Relaxed structures: CrVO3

In CrVO3, one V atom in 8 was replaced by Mn or Cd. All runs used one cell of 40 atoms, in which the atoms and the lattice relaxed.

CrVO3 (R3c), spin-polarized, relaxed in r2SCAN:
{"group": "R3c", "cell": {"a": 4.961, "c": 13.797}, "sites": [["Cr", "6a", 0, 0, 0.3471], ["O", "18b", 0.0276, 0.3578, 0.4174], ["V", "6a", 0, 0, 0.1507]]}

Mn substituting for V in CrVO3 (R3c), 1 in 8, spin-polarized, relaxed in r2SCAN:
{"group": "R3", "cell": {"a": 9.939, "c": 13.773}, "sites": [["Cr", "3a", 0, 0, 0.3478], ["Cr", "3a", 0, 0, 0.8456], ["Cr", "9b", 0.0001, 0.4993, 0.8475], ["Cr", "9b", 0.1672, 0.335, 0.6803], ["Mn", "3a", 0, 0, 0.646], ["O", "9b", 0.0004, 0.1537, 0.2513], ["O", "9b", 0.0013, 0.3467, 0.7508], ["O", "9b", 0.0021, 0.8433, 0.7536], ["O", "9b", 0.0031, 0.6554, 0.2514], ["O", "9b", 0.0133, 0.8329, 0.0842], ["O", "9b", 0.016, 0.1878, 0.5821], ["O", "9b", 0.1682, 0.6811, 0.0841], ["O", "9b", 0.169, 0.4896, 0.5839], ["V", "3a", 0, 0, 0.1508], ["V", "9b", 0.0009, 0.5, 0.6506], ["V", "9b", 0.166, 0.8311, 0.4834]]}

Mn substituting for V in CrVO3 (R3c), 1 in 8, spin-polarized, relaxed in PBEsol:
{"group": "R3", "cell": {"a": 9.656, "c": 13.912}, "sites": [["Cr", "3a", 0, 0, 0.3435], ["Cr", "3a", 0, 0, 0.8407], ["Cr", "9b", 0.0003, 0.5003, 0.8431], ["Cr", "9b", 0.167, 0.3366, 0.6755], ["Mn", "3a", 0, 0, 0.652], ["O", "9b", 0.003, 0.8419, 0.7498], ["O", "9b", 0.0075, 0.8354, 0.0839], ["O", "9b", 0.0076, 0.3342, 0.0841], ["O", "9b", 0.0082, 0.6732, 0.5835], ["O", "9b", 0.0089, 0.1782, 0.583], ["O", "9b", 0.1605, 0.0012, 0.251], ["O", "9b", 0.1651, 0.6733, 0.0838], ["O", "9b", 0.1661, 0.4942, 0.5828], ["V", "3a", 0, 0, 0.1591], ["V", "9b", 0.0011, 0.5004, 0.658], ["V", "9b", 0.1671, 0.8303, 0.4897]]}

Cd substituting for V in CrVO3 (R3c), 1 in 8, spin-polarized, relaxed in r2SCAN:
{"group": "R3", "cell": {"a": 10.02, "c": 13.764}, "sites": [["Cd", "3a", 0, 0, 0.6321], ["Cr", "3a", 0, 0, 0.3496], ["Cr", "3a", 0, 0, 0.8448], ["Cr", "9b", 0.0042, 0.5007, 0.8476], ["Cr", "9b", 0.1681, 0.3395, 0.6808], ["O", "9b", 0.0014, 0.3475, 0.7508], ["O", "9b", 0.0049, 0.6544, 0.2516], ["O", "9b", 0.007, 0.8409, 0.7572], ["O", "9b", 0.0139, 0.8342, 0.0845], ["O", "9b", 0.0177, 0.2061, 0.5802], ["O", "9b", 0.1526, 0.0019, 0.2519], ["O", "9b", 0.1677, 0.6817, 0.0855], ["O", "9b", 0.1708, 0.4943, 0.5847], ["V", "3a", 0, 0, 0.1514], ["V", "9b", 0.0016, 0.5017, 0.6502], ["V", "9b", 0.1686, 0.8289, 0.4822]]}

Cd substituting for V in CrVO3 (R3c), 1 in 8, spin-polarized, relaxed in PBEsol:
{"group": "R3", "cell": {"a": 9.788, "c": 13.858}, "sites": [["Cd", "3a", 0, 0, 0.6314], ["Cr", "3a", 0, 0, 0.3488], ["Cr", "3a", 0, 0, 0.8388], ["Cr", "9b", 0.0083, 0.5042, 0.8442], ["Cr", "9b", 0.1678, 0.3438, 0.6765], ["O", "9b", 0.0074, 0.8387, 0.0843], ["O", "9b", 0.01, 0.3337, 0.0847], ["O", "9b", 0.0108, 0.6771, 0.5844], ["O", "9b", 0.0114, 0.8397, 0.7532], ["O", "9b", 0.0135, 0.2057, 0.5788], ["O", "9b", 0.1589, 0.0048, 0.2534], ["O", "9b", 0.163, 0.675, 0.0867], ["O", "9b", 0.1674, 0.0027, 0.9152], ["V", "3a", 0, 0, 0.1613], ["V", "9b", 0.0044, 0.5037, 0.6579], ["V", "9b", 0.1711, 0.8243, 0.4871]]}
